Relaxed structures: Pd9AuSn2

One point defect at a time was put into Pd9AuSn2: Pd vacancy (site 2 of 4); Pd vacancy (site 4 of 4); Sn vacancy. The perfect cell has 24 atoms. Its lattice was held, and the atoms relaxed.

A neutral Pd vacancy (site 2 of 4) in Pd9AuSn2 (P4/mmm), 24-atom cell, relaxed in r2SCAN:
{"group": "Fmmm", "cell": {"a": 8.025, "b": 8.025, "c": 23.65}, "sites": [["Au", "8c", 0, 0.25, 0.25], ["Pd", "4b", 0, 0, 0.5], ["Pd", "8d", 0.25, 0, 0.25], ["Pd", "8e", 0.25, 0.25, 0], ["Pd", "8i", 0, 0, 0.1666], ["Pd", "8i", 0, 0, 0.3356], ["Pd", "16j", 0.25, 0.25, 0.1652], ["Pd", "16n", 0.2365, 0, 0.081], ["Sn", "16m", 0, 0.2475, 0.4157]]}

A neutral Pd vacancy (site 2 of 4) in Pd9AuSn2 (P4/mmm), 24-atom cell, relaxed in PBEsol:
{"group": "Fmmm", "cell": {"a": 7.951, "b": 7.951, "c": 23.544}, "sites": [["Au", "8c", 0, 0.25, 0.25], ["Pd", "4b", 0, 0, 0.5], ["Pd", "8d", 0.25, 0, 0.25], ["Pd", "8e", 0.25, 0.25, 0], ["Pd", "8i", 0, 0, 0.1668], ["Pd", "8i", 0, 0, 0.3346], ["Pd", "16j", 0.25, 0.25, 0.1658], ["Pd", "16n", 0.2398, 0, 0.0815], ["Sn", "16m", 0, 0.2487, 0.416]]}

A neutral Pd vacancy (site 4 of 4) in Pd9AuSn2 (P4/mmm), 24-atom cell, relaxed in r2SCAN:
23
Lattice="-4.0123 4.0123 0 -4.0123 -4.0123 0 0 -4.0123 11.8248" pbc="T T T"
Pd -4.012 -4.001 0.037
Au -5.991 -2.006 0.048
Au -2.034 -2.006 0.048
Pd -4.012 -0.012 0.037
Pd -6.018 0 1.976
Pd -2.006 0 1.976
Pd -4.012 2.006 2.016
Pd -4.012 -3.879 3.899
Sn -6.016 -2.006 3.863
Sn -2.009 -2.006 3.863
Pd -4.012 -0.133 3.899
Pd -4.012 2.006 5.803
Pd -6.018 0 5.872
Pd -2.006 0 5.872
Pd -4.012 -2.006 5.979
Pd -4.012 -4.076 7.865
Sn -6.003 -2.006 7.945
Sn -2.022 -2.006 7.945
Pd -4.012 0.064 7.865
Pd -4.012 -2.006 9.847
Pd -4.012 -6.018 9.889
Pd -6.018 -4.012 9.866
Pd -2.006 -4.012 9.866

A neutral Pd vacancy (site 4 of 4) in Pd9AuSn2 (P4/mmm), 24-atom cell, relaxed in PBEsol:
23
Lattice="-3.9754 3.9754 0 -3.9754 -3.9754 0 0 -3.9754 11.7721" pbc="T T T"
Pd -3.975 -3.963 0.033
Au -5.927 -1.988 0.046
Au -2.023 -1.988 0.046
Pd -3.975 -0.013 0.033
Pd -5.963 0 1.955
Pd -1.988 0 1.955
Pd -3.975 1.988 1.972
Sn -5.948 -1.988 3.837
Sn -2.003 -1.988 3.837
Pd -3.975 -3.905 3.888
Pd -3.975 -0.071 3.888
Pd -3.975 1.988 5.838
Pd -3.975 -1.988 5.901
Pd -5.963 0 5.851
Pd -1.988 0 5.851
Pd -3.975 -3.996 7.84
Pd -3.975 0.02 7.84
Sn -5.952 -1.988 7.903
Sn -1.999 -1.988 7.903
Pd -3.975 -5.963 9.836
Pd -5.963 -3.975 9.836
Pd -1.988 -3.975 9.836
Pd -3.975 -1.988 9.835

A neutral Sn vacancy in Pd9AuSn2 (P4/mmm), 24-atom cell, relaxed in r2SCAN:
{"group": "I4mm", "cell": {"a": 5.674, "c": 23.65}, "sites": [["Au", "2a", 0, 0, 0.0014], ["Au", "2a", 0, 0, 0.5015], ["Pd", "4b", 0, 0.5, 0.0012], ["Pd", "4b", 0, 0.5, 0.167], ["Pd", "4b", 0, 0.5, 0.3324], ["Pd", "8c", 0.2478, 0.2478, 0.0857], ["Pd", "8c", 0.2494, 0.2494, 0.2484], ["Pd", "8c", 0.2497, 0.2497, 0.9162], ["Sn", "2a", 0, 0, 0.3325], ["Sn", "2a", 0, 0, 0.6654], ["Sn", "2a", 0, 0, 0.8323]]}

A neutral Sn vacancy in Pd9AuSn2 (P4/mmm), 24-atom cell, relaxed in PBEsol:
{"group": "I4mm", "cell": {"a": 5.622, "c": 23.544}, "sites": [["Au", "2a", 0, 0, 0.0014], ["Au", "2a", 0, 0, 0.5017], ["Pd", "4b", 0, 0.5, 0.0013], ["Pd", "4b", 0, 0.5, 0.1666], ["Pd", "4b", 0, 0.5, 0.3326], ["Pd", "8c", 0.2475, 0.2475, 0.0853], ["Pd", "8c", 0.2487, 0.2487, 0.2481], ["Pd", "8c", 0.2497, 0.2497, 0.9168], ["Sn", "2a", 0, 0, 0.3327], ["Sn", "2a", 0, 0, 0.6653], ["Sn", "2a", 0, 0, 0.8322]]}
